Relaxed structures: VFe2Al

In VFe2Al, every V atom was replaced by Ti or Ta. Each began in the structure of VFe2Al, and the atoms and the lattice relaxed within its symmetry.

VFe2Al (Fm-3m), relaxed in r2SCAN (VASP):
{"group": "Fm-3m", "cell": {"a": 5.658}, "sites": [["Al", "4a", 0, 0, 0], ["Fe", "8c", 0.25, 0.25, 0.25], ["V", "4b", 0, 0, 0.5]]}

VFe2Al (Fm-3m), relaxed in WC (GPAW):
{"group": "Fm-3m", "cell": {"a": 5.665}, "sites": [["Al", "4a", 0, 0, 0], ["Fe", "8c", 0.25, 0.25, 0.25], ["V", "4b", 0, 0, 0.5]]}

TiFe2Al (Fm-3m), spin-polarized, relaxed in r2SCAN (VASP):
{"group": "Fm-3m", "cell": {"a": 5.793}, "sites": [["Al", "4a", 0, 0, 0], ["Fe", "8c", 0.25, 0.25, 0.25], ["Ti", "4b", 0, 0, 0.5]]}

TiFe2Al (Fm-3m), spin-polarized, relaxed in WC (GPAW):
{"group": "Fm-3m", "cell": {"a": 5.779}, "sites": [["Al", "4a", 0, 0, 0], ["Fe", "8c", 0.25, 0.25, 0.25], ["Ti", "4b", 0, 0, 0.5]]}

TaFe2Al (Fm-3m), relaxed in WC (GPAW):
{"group": "Fm-3m", "cell": {"a": 5.869}, "sites": [["Al", "4a", 0, 0, 0], ["Fe", "8c", 0.25, 0.25, 0.25], ["Ta", "4b", 0, 0, 0.5]]}

TaFe2Al (Fm-3m), held on the lattice of VFe2Al, spin-polarized, relaxed in r2SCAN (VASP):
{"group": "Fm-3m", "cell": {"a": 5.658}, "sites": [["Al", "4a", 0, 0, 0], ["Fe", "8c", 0.25, 0.25, 0.25], ["Ta", "4b", 0, 0, 0.5]]}

TaFe2Al (Fm-3m), held on the lattice of VFe2Al, spin-polarized, relaxed in PBEsol (Quantum ESPRESSO):
{"group": "Fm-3m", "cell": {"a": 5.637}, "sites": [["Al", "4a", 0, 0, 0], ["Fe", "8c", 0.25, 0.25, 0.25], ["Ta", "4b", 0, 0, 0.5]]}

TaFe2Al (Fm-3m), held on the lattice of VFe2Al, spin-polarized, relaxed in WC (GPAW):
{"group": "Fm-3m", "cell": {"a": 5.665}, "sites": [["Al", "4a", 0, 0, 0], ["Fe", "8c", 0.25, 0.25, 0.25], ["Ta", "4b", 0, 0, 0.5]]}
